Relaxed structures: ScGaAl2N4

Biaxial strain was applied to ScGaAl2N4 in the (001) plane. Positive strain is tensile. The atoms and the rest of the lattice relaxed, so that the only stress is the imposed one.

ScGaAl2N4 (P-42m), relaxed in PW91 (VASP):
{"group": "P-42m", "cell": {"a": 4.544, "c": 4.602}, "sites": [["Al", "2f", 0, 0.5, 0.5], ["Ga", "1a", 0, 0, 0], ["N", "4n", 0.243, 0.243, 0.2702], ["Sc", "1d", 0.5, 0.5, 0]]}

ScGaAl2N4 (P-42m), +1.2% biaxial strain in the (001) plane, relaxed in PBEsol (Quantum ESPRESSO):
{"group": "P-42m", "cell": {"a": 4.565, "c": 4.493}, "sites": [["Al", "2f", 0, 0.5, 0.5], ["Ga", "1a", 0, 0, 0], ["N", "4n", 0.2427, 0.2427, 0.2688], ["Sc", "1d", 0.5, 0.5, 0]]}

ScGaAl2N4 (P-42m), +1.2% biaxial strain in the (001) plane, relaxed in PW91 (VASP):
{"group": "P-42m", "cell": {"a": 4.599, "c": 4.535}, "sites": [["Al", "2f", 0, 0.5, 0.5], ["Ga", "1a", 0, 0, 0], ["N", "4n", 0.243, 0.243, 0.2704], ["Sc", "1d", 0.5, 0.5, 0]]}

ScGaAl2N4 (P-42m), +2.4% biaxial strain in the (001) plane, relaxed in PBEsol (Quantum ESPRESSO):
{"group": "P-42m", "cell": {"a": 4.619, "c": 4.418}, "sites": [["Al", "2f", 0, 0.5, 0.5], ["Ga", "1a", 0, 0, 0], ["N", "4n", 0.2427, 0.2427, 0.269], ["Sc", "1d", 0.5, 0.5, 0]]}

ScGaAl2N4 (P-42m), +2.4% biaxial strain in the (001) plane, relaxed in PW91 (VASP):
{"group": "P-42m", "cell": {"a": 4.653, "c": 4.463}, "sites": [["Al", "2f", 0, 0.5, 0.5], ["Ga", "1a", 0, 0, 0], ["N", "4n", 0.2431, 0.2431, 0.2706], ["Sc", "1d", 0.5, 0.5, 0]]}

ScGaAl2N4 (P-42m), +3.6% biaxial strain in the (001) plane, relaxed in PBEsol (Quantum ESPRESSO):
{"group": "P-42m", "cell": {"a": 4.673, "c": 4.337}, "sites": [["Al", "2f", 0, 0.5, 0.5], ["Ga", "1a", 0, 0, 0], ["N", "4n", 0.2427, 0.2427, 0.2692], ["Sc", "1d", 0.5, 0.5, 0]]}

ScGaAl2N4 (P-42m), +3.6% biaxial strain in the (001) plane, relaxed in PW91 (VASP):
{"group": "P-42m", "cell": {"a": 4.708, "c": 4.387}, "sites": [["Al", "2f", 0, 0.5, 0.5], ["Ga", "1a", 0, 0, 0], ["N", "4n", 0.2431, 0.2431, 0.2709], ["Sc", "1d", 0.5, 0.5, 0]]}

ScGaAl2N4 (P-42m), +3.6% biaxial strain in the (001) plane, relaxed in PBE (CP2K):
{"group": "P-42m", "cell": {"a": 4.713, "c": 4.396}, "sites": [["Al", "2f", 0, 0.5, 0.5], ["Ga", "1a", 0, 0, 0], ["N", "4n", 0.2437, 0.2437, 0.2708], ["Sc", "1d", 0.5, 0.5, 0]]}

ScGaAl2N4 (P-42m), +3.6% biaxial strain in the (001) plane, other dimensions held, relaxed in PBEsol (Quantum ESPRESSO):
{"group": "P-42m", "cell": {"a": 4.673, "c": 4.564}, "sites": [["Al", "2f", 0, 0.5, 0.5], ["Ga", "1a", 0, 0, 0], ["N", "4n", 0.2434, 0.2434, 0.2683], ["Sc", "1d", 0.5, 0.5, 0]]}

ScGaAl2N4 (P-42m), +3.6% biaxial strain in the (001) plane, other dimensions held, relaxed in PW91 (VASP):
{"group": "P-42m", "cell": {"a": 4.708, "c": 4.602}, "sites": [["Al", "2f", 0, 0.5, 0.5], ["Ga", "1a", 0, 0, 0], ["N", "4n", 0.2438, 0.2438, 0.27], ["Sc", "1d", 0.5, 0.5, 0]]}
